Tetragonal Pt2P from first principles

This crystal was modelled from Pt2Sb (P4/nmm; itself made from Cu2Sb by substitution) by replacing Sb by P.

Method
Structure relaxed by PBE in the program VASP. Relaxed separately: the machine-learned potential SevenNet-l3i5.

Computing times, on virtual CPUs of a shared server
Method | k-points | One run
PBE (VASP) | 10×10×6 | 69 s on 1 CPU
SevenNet-l3i5 | n/a | under 1 s on 1 CPU
One run is the wall time to compute the 6-atom cell from scratch, at fixed geometry with those k-points, plus any analysis of its bands, orbitals and charges, which differs between methods.

A machine-learned potential finds that this structure, once disturbed, distorts and gains at least 188 meV per atom. The density of states is a broadened average over interpolated bands, and can be 20% or more from the value at the Fermi level itself. The formation energy's elemental references include orthorhombic P.

Properties
Property | PBE | SevenNet-l3i5
Formation energy (eV/atom) | −0.119 | −0.311
Volume per atom (Å³) | 15.80 | 16.12
Density of states at E_F (states/eV per atom) | 0.67 | n/a

It has no band gap in PBE, and the states at the Fermi level are mainly Pt d.

Stability
At 0 K, SevenNet-l3i5 finds it unstable, with imaginary vibration at the zone centre (down to 41i cm⁻¹).

Structure
{"space_group": "P4/nmm (No. 129, origin choice 1)", "abc_angstrom": [3.966, 3.966, 6.029], "angles": [90, 90, 90], "sites": [["P", "2c", 0, 0.5, 0.2499], ["Pt", "2a", 0, 0, 0], ["Pt", "2c", 0.5, 0, 0.3795]]}